Tetragonal Cd3MgS3Se from first principles

This crystal was derived from Cd3ZnS3Se (P4/mmm; itself made from CdS by substitution) by replacing Zn by Mg.

VASP relaxed the cell in r2SCAN, with PBE PAW potentials (Mg, S, Se, Cd), a 450 eV cutoff, Gaussian smearing of 0.1 eV. That geometry also served for the hybrid HSE06 (VASP). A copy was also relaxed with PBEsol (VASP) and the machine-learned potential PET-MAD-S 1.6.

Computing times, on virtual CPUs of a shared Intel Xeon server
Method | k-points | One run
r2SCAN (VASP) | 7×7×7 | not given
PBEsol (VASP) | 7×7×7 | not given
MS2 (GPAW) | 7×7×7 | 3.7 min on 4 CPUs
HSE06 (VASP) | 6×6×6 | not given
PET-MAD-S 1.6 | n/a | under 1 s on 1 CPU
One run is the wall time to compute the 8-atom cell from scratch, at fixed geometry with those k-points, plus any analysis of its bands, orbitals and charges, which differs between methods. HSE06 (VASP) takes its exact exchange from every second k-point along each axis.

The formation energy's elemental references include the S8 molecule. Optical values are for the mean permittivity over polarisations, from direct transitions, broadened by 0.1 eV or more, and lack excitons, local fields and phonons. They have a k-mesh of their own (12×12×12), which can leave them a few per cent off. The onset of absorption is not the band gap. In tests on known crystals, it was typically 23% too low in PBEsol and 8% too low in r2SCAN. In tests on transparent crystals, the index at 589 nm was typically 11% too high in PBEsol and 6% too high in r2SCAN. In tests on known crystals, the index and extinction at 193 nm were typically 0.1 off, and at times 0.6. A method whose gap is too narrow can find absorption in a crystal that is really transparent at that wavelength.

The crystal is tetragonal, P4/mmm (No. 123), with a = 5.474 Å, c = 5.465 Å. Its sites are S 2e (0, 1/2, 1/2), 1a (0, 0, 0); Mg 1d (1/2, 1/2, 1/2); Se 1c (1/2, 1/2, 0); Cd 2f (0, 1/2, 0), 1b (0, 0, 1/2).

At 0 K, PET-MAD-S 1.6 finds no imaginary vibration in a supercell of 64 atoms.

Property | Method and value
Band gap (eV) | r2SCAN gives 0.33, HSE06 gives 0.79, PBEsol gives 0.00
Formation energy (eV/atom) | r2SCAN gives −0.897, PBEsol gives −0.719, PET-MAD-S 1.6 gives −0.931
Volume per atom (Å³) | r2SCAN gives 20.47, PBEsol gives 19.96, PET-MAD-S 1.6 gives 20.38
Onset of strong absorption (10 per μm), in eV | r2SCAN gives 3.01
Reflectance at 589 nm (%) | r2SCAN gives 25.2, PBEsol gives 29.6
Refractive index at 589 nm | r2SCAN gives 3.02, PBEsol gives 3.38
Extinction coefficient at 193 nm | r2SCAN gives 1.86, PBEsol gives 1.95
Bulk modulus (GPa) | PBEsol gives 80, PET-MAD-S 1.6 gives 77

In r2SCAN the gap is indirect; the valence edge is mainly Se p and S p; the conduction edge is mainly Cd s.